Relaxed structures: PtSTe

In PtSTe, one Te atom in 12 (site 2 of 3) was replaced by P or As. All runs used one cell of 36 atoms, in which the atoms and the lattice relaxed.

PtSTe (Cm), relaxed in PBEsol:
{"group": "Cm", "cell": {"a": 10.392, "b": 7.582, "c": 8.351, "beta": 128.1}, "sites": [["Pt", "2a", 0.4954, 0, 0.7618], ["Pt", "2a", 0.4986, 0.5, 0.757], ["Pt", "4b", 0.2437, 0.2499, 0.2412], ["S", "2a", 0.2316, 0.5, 0.413], ["S", "2a", 0.263, 0, 0.0814], ["S", "4b", 0.4643, 0.2493, 0.9189], ["Te", "2a", 0.19, 0, 0.4192], ["Te", "2a", 0.3102, 0.5, 0.0765], ["Te", "4b", 0.0477, 0.2555, 0.5855]]}

P substituting for Te (site 2 of 3) in PtSTe (Cm), 1 in 12, relaxed in PBEsol:
36
Lattice="-5.0921 -0.0441 6.4976 5.2239 0.0351 6.5749 -5.0755 11.3023 -0.0466" pbc="T T T"
Pt -4.973 8.444 1.504
Pt 0.052 0.935 1.569
Te -6.425 10.303 2.649
Te -1.309 2.874 2.71
Te -1.272 6.568 2.71
S 1.067 0.918 3.827
S -4.023 4.682 3.801
Te -3.59 8.474 3.762
Pt -5.067 2.807 4.856
Pt -5.057 6.582 4.92
Pt 0.154 6.571 4.942
Pt -5.06 10.368 4.925
Pt 0.097 2.815 4.96
S 4.194 0.997 6.009
Te -6.6 4.681 5.964
S -0.884 4.707 6.021
S -6.094 8.48 5.967
Te -1.393 8.474 6.017
Te -1.488 0.993 6.09
S -3.825 2.766 7.039
S -3.814 6.572 7.025
S 1.407 6.623 7.027
S -8.933 10.292 6.972
S -3.834 10.388 7.037
S 1.355 2.807 7.078
Pt -4.946 4.67 8.033
Pt -5.001 8.484 8.084
Pt 0.123 1.054 8.171
Pt 0.205 4.667 8.162
Te -1.201 6.616 9.229
Te -6.381 10.443 9.216
P -0.913 2.88 9.283
Te -3.467 4.586 10.239
Te 1.6 0.934 10.34
S -3.955 8.449 10.309
Pt -4.96 10.341 11.444

As substituting for Te (site 2 of 3) in PtSTe (Cm), 1 in 12, relaxed in PBEsol:
36
Lattice="-5.0921 -0.0329 6.5227 5.2009 0.022 6.5808 -5.089 11.3369 -0.0387" pbc="T T T"
Pt -4.987 8.485 1.517
Pt 0.063 0.939 1.585
Te -1.312 2.878 2.715
Te -1.29 6.583 2.707
Te -6.432 10.345 2.67
S 1.07 0.929 3.848
S -4.058 4.689 3.805
Te -3.603 8.49 3.772
Pt -5.066 2.82 4.914
Pt -5.065 6.598 4.934
Pt -5.059 10.391 4.942
Pt 0.076 2.829 4.975
Pt 0.12 6.602 4.954
S 4.186 0.987 6.035
Te -6.595 4.699 5.999
S -0.916 4.729 6.024
S -6.091 8.5 5.984
Te -1.42 8.504 6.03
Te -1.484 0.975 6.087
S -3.821 6.586 7.047
S 1.375 6.658 7.04
S -8.939 10.344 7.01
S -3.818 10.386 7.049
S -3.799 2.784 7.096
S 1.304 2.819 7.103
Pt -4.95 4.689 8.071
Pt -5.005 8.5 8.107
Pt 0.129 1.002 8.153
Pt 0.161 4.701 8.159
Te -1.234 6.642 9.247
Te -6.387 10.455 9.235
As -1.082 2.86 9.293
Te -3.506 4.632 10.295
S -3.98 8.485 10.347
Te 1.56 0.949 10.354
Pt -4.987 10.38 11.481
